Relaxed structures: HfZrNbN3

One point defect at a time was put into HfZrNbN3: Zr vacancy; Nb vacancy; Nb-on-Hf antisite. The perfect cell has 30 atoms. Its lattice was held, and the atoms relaxed.

A neutral Zr vacancy in HfZrNbN3 (Imm2), 30-atom cell, relaxed in r2SCAN:
29
Lattice="4.7828 2.2424 4.8185 -4.7828 -2.2424 4.8185 6.3771 -4.4847 0" pbc="T T T"
N 1.669 -2.252 1.514
Nb 4.944 -4.497 1.644
N 4.75 -2.27 1.574
Nb 1.417 -0.001 1.658
N 3.189 -4.485 3.236
Zr 3.102 -2.241 3.159
Zr 6.385 -2.164 3.16
N 6.328 -4.469 3.282
N 3.184 -0.045 3.264
N 4.771 -2.224 4.744
Hf 1.579 -4.46 4.833
Hf 4.798 -4.509 4.833
Hf -1.51 -4.418 4.769
Hf 1.51 -0.067 4.769
N -1.673 -2.236 4.925
N 1.673 -2.248 4.925
N 7.971 -2.242 4.859
Hf 4.783 0 4.981
N 3.114 0.009 6.332
N 3.189 -4.485 6.363
N 6.41 -4.457 6.393
Nb 0 -2.242 6.366
Nb 3.366 -2.241 6.477
Nb 6.216 -2.23 6.463
Zr 4.775 -4.563 7.978
Zr 1.681 -0.002 7.978
N 4.832 -2.258 8.101
N 1.599 -2.197 8.082
N 0.012 -0.018 9.563

A neutral Zr vacancy in HfZrNbN3 (Imm2), 30-atom cell, relaxed in PBE:
29
Lattice="4.7985 2.2516 4.8228 -4.7985 -2.2516 4.8228 6.3981 -4.5033 0" pbc="T T T"
N 1.659 -2.255 1.53
Nb 4.912 -4.509 1.646
N 4.779 -2.262 1.577
Nb 1.47 0.006 1.666
N 3.199 -4.503 3.228
Zr 3.117 -2.25 3.166
Zr 6.403 -2.184 3.168
N 6.349 -4.498 3.257
N 3.201 -0.042 3.264
Hf 1.579 -4.468 4.819
Hf 4.819 -4.538 4.819
Hf -1.516 -4.443 4.766
N 4.788 -2.239 4.784
Hf 1.516 -0.06 4.766
N 1.662 -2.254 4.918
N 7.998 -2.252 4.865
N -1.662 -2.249 4.918
Hf 4.799 0 4.979
N 3.199 -4.503 6.372
N 6.418 -4.493 6.4
Nb 0 -2.252 6.386
N 3.139 0.004 6.353
Nb 3.329 -2.258 6.489
Nb 6.284 -2.246 6.468
Zr 4.794 -4.571 7.991
Zr 1.681 -0.002 7.989
N 4.847 -2.256 8.079
N 1.597 -2.209 8.087
N 0.01 -0.013 9.606

A neutral Nb vacancy in HfZrNbN3 (Imm2), 30-atom cell, relaxed in r2SCAN:
29
Lattice="4.7828 2.2424 4.8185 -4.7828 -2.2424 4.8185 6.3771 -4.4847 0" pbc="T T T"
N 0 0 0.062
Nb 4.651 -4.395 1.626
N 1.572 -2.291 1.558
N 4.805 -2.193 1.558
Nb 1.726 -0.089 1.626
Zr -0.069 -2.27 3.143
Zr 6.446 -2.214 3.143
Zr 3.189 -2.242 3.197
N 0 0 3.204
N 3.197 -4.492 3.323
N 3.18 0.008 3.323
N 1.51 -2.239 4.738
N 4.867 -2.245 4.738
N -1.601 -2.239 4.757
N 7.978 -2.245 4.757
Hf 1.661 -4.433 4.863
Hf 4.781 -4.434 4.861
Hf 1.596 -0.05 4.861
Hf 4.717 -0.052 4.863
N 3.221 -4.559 6.386
N 0 0 6.356
N 3.156 0.075 6.386
Nb -0.074 -2.262 6.461
Nb 6.451 -2.223 6.461
Zr 4.806 -4.453 7.967
Zr 1.571 -0.032 7.967
N 1.525 -2.241 8.151
N 4.853 -2.243 8.151
Hf 3.189 -2.242 9.602

A neutral Nb vacancy in HfZrNbN3 (Imm2), 30-atom cell, relaxed in PBE:
29
Lattice="4.7985 2.2516 4.8228 -4.7985 -2.2516 4.8228 6.3981 -4.5033 0" pbc="T T T"
N 0 0 0.063
Nb 4.694 -4.411 1.628
N 1.59 -2.303 1.562
N 4.808 -2.2 1.562
Nb 1.704 -0.092 1.628
Zr -0.066 -2.275 3.147
Zr 6.464 -2.228 3.147
Zr 3.199 -2.252 3.208
N 0 0 3.2
N 3.207 -4.509 3.302
N 3.191 0.006 3.302
N -1.606 -2.25 4.781
N 4.876 -2.253 4.756
N 8.005 -2.253 4.781
N 1.522 -2.25 4.756
Hf 1.665 -4.454 4.868
Hf 4.795 -4.456 4.86
Hf 1.603 -0.047 4.86
Hf 4.733 -0.049 4.868
N 3.235 -4.584 6.397
N 0 0 6.371
N 3.163 0.081 6.397
Nb -0.047 -2.272 6.467
Nb 6.445 -2.231 6.467
Zr 4.817 -4.473 7.98
Zr 1.581 -0.03 7.98
N 1.536 -2.251 8.137
N 4.863 -2.253 8.137
Hf 3.199 -2.252 9.597

A neutral Nb-on-Hf antisite in HfZrNbN3 (Imm2), 30-atom cell, relaxed in r2SCAN:
30
Lattice="4.7828 2.2424 4.8185 -4.7828 -2.2424 4.8185 6.3771 -4.4847 0" pbc="T T T"
Hf 3.151 -2.231 0.018
N 4.764 -2.256 1.544
Nb 4.95 -4.488 1.611
N 1.658 -2.258 1.6
Nb 1.405 -0.023 1.605
Zr 0 -2.242 3.117
N 3.189 -4.485 3.217
Zr 6.375 -2.257 3.154
Zr 3.239 -2.215 3.177
N 3.104 0.012 3.216
N 0.006 -0.019 3.341
N 4.795 -2.273 4.743
Hf 4.788 -4.529 4.848
Hf 1.59 -4.44 4.848
N -1.615 -2.25 4.836
N 1.615 -2.235 4.836
Hf 1.632 -0.012 4.836
Nb 4.783 0 4.849
N 7.971 -2.242 4.851
N 3.189 -4.485 6.37
N 6.396 -4.471 6.363
Nb 3.377 -2.22 6.424
Nb 6.21 -2.239 6.43
N 3.125 0.016 6.418
Nb 0 -2.242 6.58
Zr 4.785 -4.47 7.972
N 1.679 -2.254 8.034
Zr 1.544 -0.028 7.995
N 4.777 -2.224 8.159
N 6.365 -4.454 9.562

A neutral Nb-on-Hf antisite in HfZrNbN3 (Imm2), 30-atom cell, relaxed in PBE:
30
Lattice="4.7985 2.2516 4.8228 -4.7985 -2.2516 4.8228 6.3981 -4.5033 0" pbc="T T T"
Hf 3.17 -2.242 0.018
Nb 4.919 -4.503 1.612
N 1.649 -2.265 1.597
N 4.787 -2.258 1.551
Nb 1.479 -0.016 1.599
Zr 0 -2.252 3.127
N 3.199 -4.503 3.215
Zr 6.394 -2.258 3.162
Zr 3.236 -2.232 3.176
N 3.162 0.007 3.243
N 0.009 -0.012 3.306
Hf 1.598 -4.47 4.85
Hf 4.8 -4.536 4.85
N -1.61 -2.254 4.833
N 4.803 -2.261 4.773
N 1.61 -2.249 4.833
Hf 1.628 -0.009 4.841
N 7.998 -2.252 4.855
Nb 4.799 0 4.899
N 3.199 -4.503 6.384
N 6.409 -4.497 6.374
Nb 6.278 -2.252 6.435
Nb 3.319 -2.235 6.422
N 3.149 0.014 6.42
Nb 0 -2.252 6.534
Zr 4.803 -4.497 7.985
Zr 1.562 -0.02 7.999
N 1.637 -2.258 8.066
N 4.789 -2.24 8.129
N 6.393 -4.494 9.596
